CoRh2Cu2Al10 (P4mm)

CoRh2Cu2Al10 was modelled from RuRh2Cu2Al10 (P4mm; itself made from Al2Cu by substitution) by replacing Ru by Co.

GPAW relaxed the cell in PBE, with GPAW's PBE PAW data sets, plane waves to 650 eV, Gaussian smearing of 0.1 eV. A copy was also relaxed with the machine-learned potential PET-OMat-S.

Computing times, on virtual CPUs of a shared server
Method | k-points | One run
PBE (GPAW) | 8×8×3 | 1.9 min on 8 CPUs
r2SCAN (VASP) | 8×8×3 | not given
PET-OMat-S | n/a | under 1 s on 1 CPU
One run is the wall time to compute the 15-atom cell from scratch, at fixed geometry with those k-points, plus any analysis of its bands, orbitals and charges, which differs between methods.

The density of states is a broadened average over interpolated bands, and can be 20% or more from the value at the Fermi level itself. The properties listed below are for a state with no moment on Co.

The crystal is tetragonal (P4mm). Its primitive cell in extended XYZ format, in Å:
15
Lattice="3.0096 0 3.0096 3.0096 0 -3.0096 0 13.661 0" pbc="T T T"
Al 1.505 1.438 1.505
Al 1.505 1.438 -1.505
Al 1.505 4.042 1.505
Al 1.505 4.042 -1.505
Al 1.505 6.803 1.505
Al 1.505 6.803 -1.505
Al 1.505 9.557 1.505
Al 1.505 9.557 -1.505
Al 1.505 12.316 1.505
Al 1.505 12.316 -1.505
Cu 0 5.402 0
Cu 0 10.935 0
Co 0 2.801 0
Rh 0 0.006 0
Rh 0 8.172 0

At 0 K, PET-OMat-S finds it unstable, with imaginary vibration in a supercell of 60 atoms (down to 110i cm⁻¹).

Formation energy (eV/atom): PBE gives −0.354, PET-OMat-S gives −0.368
Volume per atom (Å³): PBE gives 16.50, PET-OMat-S gives 16.33
Bulk modulus (GPa): PET-OMat-S gives 108
Density of states within 0.4 eV of E_F (states/eV per atom): PBE gives 0.47

It has no band gap in PBE.